Crystal record: ZrTiRuN3 (P312)

ZrTiRuN3 was derived from ZrTiMoN3 (P312; itself made from MoN by substitution) by replacing Mo by Ru.

How was it computed?
Structure relaxed by r2SCAN in a DFT program. Relaxed separately: the hybrid HSE06 and PBEsol.

Computing times, on virtual CPUs of a shared AMD EPYC server
Method | k-points | One run
r2SCAN | 8×8×6 | 66 s on 1 CPU
PBEsol | 8×8×6 | 46 s on 1 CPU
HSE06 | 8×8×6 | 86 s on 8 CPUs
HISS | 8×8×6 | 2 min on 8 CPUs
One run is the wall time to compute the 12-atom cell from scratch, at fixed geometry with those k-points, plus any analysis of its bands, orbitals and charges, which differs between methods.

HSE06 tends to make a metal's bands too wide and its moments too large, so a GGA is often nearer to measurement. The density of states is a broadened average over interpolated bands, and can be 20% or more from the value at the Fermi level itself.

Where are the atoms?
data_ZrTiRuN3
_symmetry_space_group_name_H-M 'P312'
_symmetry_Int_Tables_number 149
_cell_length_a 5.158
_cell_length_b 5.158
_cell_length_c 5.486
_cell_angle_alpha 90
_cell_angle_beta 90
_cell_angle_gamma 120
loop_
_atom_site_label
_atom_site_fract_x
_atom_site_fract_y
_atom_site_fract_z
N1 0.0006 0.3413 0.2647
Ti1 0.3333 0.6667 0.5
Ti2 0.6667 0.3333 0.5
Zr1 0 0 0
Zr2 0.6667 0.3333 0
Ru1 0 0 0.5
Ru2 0.3333 0.6667 0

What does the calculation predict?
Property | Method and value
Formation energy (eV/atom) | r2SCAN gives −1.080, HSE06 gives −1.020, PBEsol gives −1.067
Volume per atom (Å³) | r2SCAN gives 10.53, HSE06 gives 10.40, PBEsol gives 10.28
Bulk modulus (GPa) | PBEsol gives 289
Density of states within 0.4 eV of E_F (states/eV per atom) | r2SCAN gives 0.49, HSE06 gives 0.32, PBEsol gives 0.49
Shear modulus (GPa) | PBEsol gives 135
Debye temperature from elasticity (K) | PBEsol gives 646

It has no band gap in r2SCAN, and the states at the Fermi level are mainly Ti d, Ru d and Zr d. It has none in HSE06 or HISS either.

What is known of its stability?
At 0 K, r2SCAN finds no imaginary vibration in a supercell of 96 atoms.